Relaxed structures: RuC2

Films of RuC2 with (100) faces were cut to different thicknesses. Each has the bulk's composition, and bare surfaces. The in-plane lattice was held at the bulk's, and all atoms relaxed.

RuC2 (Pmmn), relaxed in r2SCAN (VASP):
{"group": "Pmmn", "origin": 2, "cell": {"a": 2.539, "b": 4.268, "c": 5.328}, "sites": [["C", "4e", 0.25, 0.0813, 0.4733], ["Ru", "2a", 0.25, 0.25, 0.0852]]}

The (100) surface of RuC2 (Pmmn), 3.8 Å film, relaxed in r2SCAN (VASP):
9
Lattice="4.2681 0 0 0 5.3278 0 0 0 15.5457" pbc="T T F"
C 1.457 2.945 6.633
C 2.811 2.945 6.633
Ru 2.134 4.83 6.593
Ru 0 0.382 7.773
C 0.705 2.394 7.773
C 3.563 2.394 7.773
C 1.457 2.945 8.913
C 2.811 2.945 8.913
Ru 2.134 4.83 8.953

The (100) surface of RuC2 (Pmmn), 3.8 Å film, relaxed in PBEsol (VASP):
9
Lattice="4.3206 0 0 0 5.0437 0 0 0 15.5457" pbc="T T F"
C 1.478 2.779 6.635
C 2.843 2.779 6.635
Ru 2.16 4.644 6.584
Ru 0 0.29 7.773
C 0.71 2.246 7.773
C 3.611 2.246 7.773
C 1.478 2.779 8.91
C 2.843 2.779 8.91
Ru 2.16 4.644 8.962

The (100) surface of RuC2 (Pmmn), 5.1 Å film, relaxed in r2SCAN (VASP) (doubtful: the cells may differ in a second way, such as a distortion that only some of them made, so their differences needn't come from the stated change):
12
Lattice="4.2681 0 0 0 5.3278 0 0 0 16.8185" pbc="T T F"
Ru 2.134 5.21 6.646
C 1.467 3.301 6.693
C 2.801 3.301 6.693
Ru 0 0.557 7.645
C 0.711 2.619 7.742
C 3.557 2.619 7.742
C 1.423 2.709 9.077
C 2.845 2.709 9.077
Ru 2.134 4.771 9.174
C 0.667 2.027 10.125
C 3.601 2.027 10.125
Ru 0 0.118 10.173

The (100) surface of RuC2 (Pmmn), 5.1 Å film, relaxed in PBEsol (VASP) (doubtful: the cells may differ in a second way, such as a distortion that only some of them made, so their differences needn't come from the stated change):
12
Lattice="4.3206 0 0 0 5.0437 0 0 0 16.8185" pbc="T T F"
Ru 2.16 4.967 6.598
C 1.488 3.083 6.687
C 2.833 3.083 6.687
Ru 0 0.436 7.649
C 0.718 2.435 7.743
C 3.603 2.435 7.743
C 1.442 2.608 9.075
C 2.878 2.608 9.075
Ru 2.16 4.608 9.169
C 0.673 1.961 10.131
C 3.648 1.961 10.131
Ru 0 0.077 10.221

The (100) surface of RuC2 (Pmmn), 6.4 Å film, relaxed in r2SCAN (VASP):
15
Lattice="4.2681 0 0 0 5.3278 0 0 0 18.0914" pbc="T T F"
Ru 2.134 4.98 6.56
C 1.469 3.065 6.681
C 2.799 3.065 6.681
Ru 0 0.369 7.709
C 0.713 2.408 7.756
C 3.555 2.408 7.756
C 1.422 2.632 9.046
C 2.846 2.632 9.046
Ru 2.134 4.738 9.046
C 0.713 2.408 10.336
C 3.555 2.408 10.336
Ru 0 0.369 10.382
C 1.469 3.065 11.411
C 2.799 3.065 11.411
Ru 2.134 4.98 11.531

The (100) surface of RuC2 (Pmmn), 6.4 Å film, relaxed in PBEsol (VASP):
15
Lattice="4.3206 0 0 0 5.0437 0 0 0 18.0914" pbc="T T F"
Ru 2.16 4.767 6.543
C 1.489 2.876 6.673
C 2.832 2.876 6.673
Ru 0 0.273 7.706
C 0.72 2.264 7.761
C 3.6 2.264 7.761
C 1.439 2.543 9.046
C 2.882 2.543 9.046
Ru 2.16 4.594 9.046
C 0.72 2.264 10.33
C 3.6 2.264 10.33
Ru 0 0.273 10.386
C 1.489 2.876 11.418
C 2.832 2.876 11.418
Ru 2.16 4.767 11.548
